Relaxed structures: Li2Be2CTe

Hydrostatic pressure was applied to Li2Be2CTe. The atoms and the lattice relaxed at each pressure.

Li2Be2CTe (P4mm), at 5 GPa, relaxed in PBE (Quantum ESPRESSO):
{"group": "P4mm", "cell": {"a": 3.334, "c": 6.526}, "sites": [["Be", "2c", 0, 0.5, 0.0917], ["C", "1a", 0, 0, 0.189], ["Li", "1a", 0, 0, 0.5331], ["Li", "1b", 0.5, 0.5, 0.3451], ["Te", "1b", 0.5, 0.5, 0.7493]]}

Li2Be2CTe (P4mm), at 10 GPa, relaxed in PBE (Quantum ESPRESSO) (doubtful):
{"group": "P4mm", "cell": {"a": 3.289, "c": 6.347}, "sites": [["Be", "2c", 0, 0.5, 0.0885], ["C", "1a", 0, 0, 0.1927], ["Li", "1a", 0, 0, 0.5337], ["Li", "1b", 0.5, 0.5, 0.3445], ["Te", "1b", 0.5, 0.5, 0.752]]}

Li2Be2CTe (P4mm), at 15 GPa, relaxed in PBE (Quantum ESPRESSO) (doubtful):
{"group": "P4mm", "cell": {"a": 3.257, "c": 6.18}, "sites": [["Be", "2c", 0, 0.5, 0.0848], ["C", "1a", 0, 0, 0.1955], ["Li", "1a", 0, 0, 0.5364], ["Li", "1b", 0.5, 0.5, 0.3438], ["Te", "1b", 0.5, 0.5, 0.7545]]}

Li2Be2CTe (P4mm), at 20 GPa, relaxed in PBE (Quantum ESPRESSO):
{"group": "P4mm", "cell": {"a": 3.225, "c": 6.066}, "sites": [["Be", "2c", 0, 0.5, 0.0831], ["C", "1a", 0, 0, 0.1978], ["Li", "1a", 0, 0, 0.538], ["Li", "1b", 0.5, 0.5, 0.343], ["Te", "1b", 0.5, 0.5, 0.7549]]}
